Relaxed structures: SnGeSb4Te8

A uniaxial stress strained SnGeSb4Te8 along [100]. Positive strain is tensile. Indices refer to the conventional cell of the ordered crystal (P2/m). On the hexagonal axes of the simpler crystal in which Ge and Sn aren't told apart, [100] is of the type <10-10>. The atoms and the rest of the lattice relaxed, so that the only stress is the imposed one.

SnGeSb4Te8 (P2/m), -1.5% uniaxial strain along [100], relaxed in rev-vdW-DF2 (VASP):
{"group": "P2/m", "cell": {"a": 7.408, "b": 4.341, "c": 14.059, "beta": 100.6}, "sites": [["Ge", "1e", 0.5, 0.5, 0], ["Sb", "2m", 0.4272, 0, 0.2774], ["Sb", "2n", 0.0777, 0.5, 0.7267], ["Sn", "1a", 0, 0, 0], ["Te", "2m", 0.1291, 0, 0.3972], ["Te", "2m", 0.3009, 0, 0.8723], ["Te", "2n", 0.221, 0.5, 0.1328], ["Te", "2n", 0.3625, 0.5, 0.599]]}

SnGeSb4Te8 (P2/m), -0.75% uniaxial strain along [100], relaxed in rev-vdW-DF2 (VASP):
{"group": "P2/m", "cell": {"a": 7.464, "b": 4.333, "c": 14.006, "beta": 100.44}, "sites": [["Ge", "1e", 0.5, 0.5, 0], ["Sb", "2m", 0.4273, 0, 0.2773], ["Sb", "2n", 0.0776, 0.5, 0.7263], ["Sn", "1a", 0, 0, 0], ["Te", "2m", 0.1291, 0, 0.3975], ["Te", "2m", 0.301, 0, 0.8722], ["Te", "2n", 0.221, 0.5, 0.1329], ["Te", "2n", 0.3626, 0.5, 0.5988]]}

SnGeSb4Te8 (P2/m), +0.75% uniaxial strain along [100], relaxed in rev-vdW-DF2 (VASP):
{"group": "P2/m", "cell": {"a": 7.577, "b": 4.319, "c": 13.899, "beta": 100.16}, "sites": [["Ge", "1e", 0.5, 0.5, 0], ["Sb", "2m", 0.4275, 0, 0.2774], ["Sb", "2n", 0.0774, 0.5, 0.7254], ["Sn", "1a", 0, 0, 0], ["Te", "2m", 0.1291, 0, 0.3981], ["Te", "2m", 0.3011, 0, 0.8719], ["Te", "2n", 0.2211, 0.5, 0.1329], ["Te", "2n", 0.3628, 0.5, 0.5985]]}

SnGeSb4Te8 (P2/m), +1.5% uniaxial strain along [100], relaxed in rev-vdW-DF2 (VASP):
{"group": "P2/m", "cell": {"a": 7.634, "b": 4.313, "c": 13.846, "beta": 100.03}, "sites": [["Ge", "1e", 0.5, 0.5, 0], ["Sb", "2m", 0.4277, 0, 0.2774], ["Sb", "2n", 0.0773, 0.5, 0.725], ["Sn", "1a", 0, 0, 0], ["Te", "2m", 0.129, 0, 0.3983], ["Te", "2m", 0.3012, 0, 0.8718], ["Te", "2n", 0.2212, 0.5, 0.133], ["Te", "2n", 0.3629, 0.5, 0.5983]]}

SnGeSb4Te8 (P2/m), +1.5% uniaxial strain along [100], other dimensions held, relaxed in rev-vdW-DF2 (VASP):
{"group": "P2/m", "cell": {"a": 7.634, "b": 4.325, "c": 13.96, "beta": 100.44}, "sites": [["Ge", "1e", 0.5, 0.5, 0], ["Sb", "2m", 0.4296, 0, 0.2763], ["Sb", "2n", 0.0754, 0.5, 0.7259], ["Sn", "1a", 0, 0, 0], ["Te", "2m", 0.1316, 0, 0.3965], ["Te", "2m", 0.3005, 0, 0.8722], ["Te", "2n", 0.2219, 0.5, 0.1325], ["Te", "2n", 0.3602, 0.5, 0.6003]]}
